Orthorhombic TiMoIr2Al4 from first principles

This crystal was modelled from TiMoRu2Al4 (Pmm2; itself made from TiMoAl6 by substitution) by replacing Ru by Ir.

We optimised the atoms and lattice with plane-wave PBEsol in VASP, keeping the symmetry. We then ran LAK (VASP) on the result. For comparison we relaxed it with the machine-learned potential PET-OMat-S.

Computing times, on virtual CPUs of a shared server
Method | k-points | One run
PBEsol (VASP) | 9×9×5 | 1.7 min on 2 CPUs
LAK (VASP) | 9×9×5 | 3.1 min on 4 CPUs
PET-OMat-S | n/a | under 1 s on 1 CPU
One run is the wall time to compute the 8-atom cell from scratch, at fixed geometry with those k-points, plus any analysis of its bands, orbitals and charges, which differs between methods.

The density of states is a broadened average over interpolated bands, and can be 20% or more from the value at the Fermi level itself.

The crystal is orthorhombic, Pmm2 (No. 25), with a = 3.942 Å, b = 4.023 Å, c = 7.510 Å. Its sites are Al 1a (0, 0, 0.489), 1b (0, 1/2, 0.240), 1c (1/2, 0, 0.766), 1b (0, 1/2, 0.768); Ti 1d (1/2, 1/2, 0.500); Mo 1a (0, 0, 0.025); Ir 1d (1/2, 1/2, 0.968), 1c (1/2, 0, 0.245).

Property | PBEsol | PET-OMat-S | LAK
Formation energy (eV/atom) | −0.377 | −0.384 | n/a
Volume per atom (Å³) | 14.89 | 15.30 | n/a
Bulk modulus (GPa) | n/a | 148 | n/a
Density of states at E_F (states/eV per atom) | 0.73 | n/a | 0.66

It has no band gap in PBEsol, and the states at the Fermi level are mainly Mo d and Ir d.

At 0 K, PET-OMat-S finds no imaginary vibration in a supercell of 32 atoms.